W2NbAl9 (P-1)

This crystal was built from Ti2NbAl9 (C2/m; itself made from TiAl3 by substitution) by replacing Ti by W.

r2SCAN: meta-GGA DFT (VASP), gave the structure
PBE: plane-wave DFT (VASP), relaxed for itself
PBEsol: plane-wave DFT (GPAW), at the r2SCAN geometry

Computing times, on virtual CPUs of a shared server
Method | k-points | One run
r2SCAN (VASP) | 6×6×6 | not given
r2SCAN (GPAW) | 6×6×6 | 6.1 min on 8 CPUs
PBE (VASP) | 6×6×6 | not given
PBEsol (GPAW) | 6×6×6 | 4.2 min on 6 CPUs
SCAN (VASP) | 6×6×6 | not given
One run is the wall time to compute the 12-atom cell from scratch, at fixed geometry with those k-points, plus any analysis of its bands, orbitals and charges, which differs between methods.

The density of states is a broadened average over interpolated bands, and can be 20% or more from the value at the Fermi level itself.

The crystal is triclinic (P-1). Its primitive cell in extended XYZ format, in Å:
12
Lattice="6.7574 -2.5221 0.0126 6.8917 2.8647 0.116 -0.4861 0.0832 4.9456" pbc="T T T"
Al 10.967 0.496 3.302
Al 6.617 1.551 2.552
Al 4.476 1.519 0.904
Al 6.825 0.171 0.064
Al 8.687 -1.093 4.17
Al 6.546 -1.126 2.523
Al 2.196 -0.07 1.772
Al 4.44 -1.162 0.831
Al 8.723 1.588 4.243
W 8.854 0.114 1.66
W 4.309 0.312 3.415
Nb 0 0 0

Formation energy (eV/atom): r2SCAN gives −0.273, PBE gives −0.230
Volume per atom (Å³): r2SCAN gives 15.15, PBE gives 15.46
Density of states within 0.4 eV of E_F (states/eV per atom): r2SCAN gives 0.22, PBE gives 0.28, PBEsol gives 0.26

It has no band gap in r2SCAN.

The machine-learned potential MACE-MPA-0 relaxes the crystal into a higher symmetry, or very nearly so.